Zr6Cu2PN (C2/m)

Zr6Cu2PN was modelled from Zr3CuN (Cmcm) by replacing 50% of the N by P in an ordered pattern.

The geometry is from r2SCAN (our DFT code, 500 eV cutoff) under symmetry constraints. Values from the hybrid HSE06 (our DFT code), PBEsol (our DFT code) and the machine-learned potential PET-OMAD-S follow a separate relaxation.

Computing times, on virtual CPUs of a shared AMD EPYC server
Method | k-points | One run
r2SCAN (our DFT code) | 11×11×4 | 2.6 min on 1 CPU
r2SCAN (VASP) | 11×11×4 | not given
PBEsol (our DFT code) | 11×11×4 | 1.9 min on 1 CPU
r2SCAN (our DFT code, second run) | 11×11×4 | 68 s on 2 CPUs
TM (VASP) | 11×11×4 | not given
HSE06 (our DFT code) | 10×10×4 | 65 s on 12 CPUs
PET-OMAD-S | n/a | under 1 s on 1 CPU
One run is the wall time to compute the 10-atom cell from scratch, at fixed geometry with those k-points, plus any analysis of its bands, orbitals and charges, which differs between methods.

The formation energy's elemental references include orthorhombic P. HSE06 tends to make a metal's bands too wide and its moments too large, so a GGA is often nearer to measurement. The density of states is a broadened average over interpolated bands, and can be 20% or more from the value at the Fermi level itself.

Monoclinic, C2/m (No. 12), with a = 11.311 Å, b = 3.461 Å, c = 9.236 Å, β = 90.4°
P 2a (0, 0, 0)
N 2c (0, 0, 1/2)
Cu 4i (0.2510, 0, 0.268)
Zr 4i (0.0619, 0, 0.733), 4i (0.6485, 0, 0.077), 4i (0.3737, 0, 0.553)

At 0 K, PBEsol finds no imaginary vibration at the zone centre. Its r2SCAN energy of mixing from Zr3CuN and Zr3CuP in the Cmcm structure is +13 meV/atom.

Property | r2SCAN | HSE06 | PBEsol | PET-OMAD-S
Formation energy (eV/atom) | −0.803 | −0.782 | −0.779 | −0.768
Volume per atom (Å³) | 18.08 | 18.03 | 17.54 | 17.58
Bulk modulus (GPa) | n/a | n/a | 136 | 123
Density of states within 0.4 eV of E_F (states/eV per atom) | 0.67 | 0.51 | 0.72 | n/a
Shear modulus (GPa) | n/a | n/a | 58 | 52
Debye temperature from elasticity (K) | n/a | n/a | 373 | 354

It has no band gap in r2SCAN, and the states at the Fermi level are mainly Zr d. It has none in HSE06 either.